Relaxed structures: U2Fe2Sn

Films of U2Fe2Sn with (100) faces were cut to different thicknesses. Each has the bulk's composition, and bare surfaces. The in-plane lattice was held at the bulk's, and all atoms relaxed.

The (100) surface of U2Fe2Sn (P4/mbm), 7.2 Å film, spin-polarized, relaxed in PBEsol:
10
Lattice="7.1734 0 0 0 3.3146 0 0 0 18.9427" pbc="T T F"
U 0.898 1.657 6.624
Fe 6.416 0 7.112
Sn 3.599 0 7.316
Fe 1.146 0 8.809
U 5.875 1.657 9.006
U 2.289 1.657 9.936
Fe 4.732 0 10.134
Sn 0.012 0 11.626
Fe 2.829 0 11.831
U 4.484 1.657 12.318
